Relaxed structures: MnFe2Si

A uniaxial stress strained MnFe2Si along [111]. Positive strain is tensile. The atoms and the rest of the lattice relaxed, so that the only stress is the imposed one.

MnFe2Si (Fm-3m), -2% uniaxial strain along [111], spin-polarized, relaxed in PBEsol (Quantum ESPRESSO):
{"group": "R-3m", "cell": {"a": 3.921, "c": 9.37}, "sites": [["Fe", "6c", 0, 0, 0.2507], ["Mn", "3a", 0, 0, 0], ["Si", "3b", 0, 0, 0.5]]}

MnFe2Si (Fm-3m), -1% uniaxial strain along [111], spin-polarized, relaxed in PBEsol (Quantum ESPRESSO):
{"group": "R-3m", "cell": {"a": 3.912, "c": 9.466}, "sites": [["Fe", "6c", 0, 0, 0.2503], ["Mn", "3a", 0, 0, 0], ["Si", "3b", 0, 0, 0.5]]}

MnFe2Si (Fm-3m), +1% uniaxial strain along [111], spin-polarized, relaxed in PBEsol (Quantum ESPRESSO):
{"group": "R-3m", "cell": {"a": 3.895, "c": 9.657}, "sites": [["Fe", "6c", 0, 0, 0.2497], ["Mn", "3a", 0, 0, 0], ["Si", "3b", 0, 0, 0.5]]}

MnFe2Si (Fm-3m), +2% uniaxial strain along [111], spin-polarized, relaxed in PBEsol (Quantum ESPRESSO):
{"group": "R-3m", "cell": {"a": 3.887, "c": 9.753}, "sites": [["Fe", "6c", 0, 0, 0.2493], ["Mn", "3a", 0, 0, 0], ["Si", "3b", 0, 0, 0.5]]}

MnFe2Si (Fm-3m), +2% uniaxial strain along [111], other dimensions held, spin-polarized, relaxed in PBEsol (Quantum ESPRESSO):
{"group": "R-3m", "cell": {"a": 3.904, "c": 9.753}, "sites": [["Fe", "6c", 0, 0, 0.2494], ["Mn", "3a", 0, 0, 0], ["Si", "3b", 0, 0, 0.5]]}
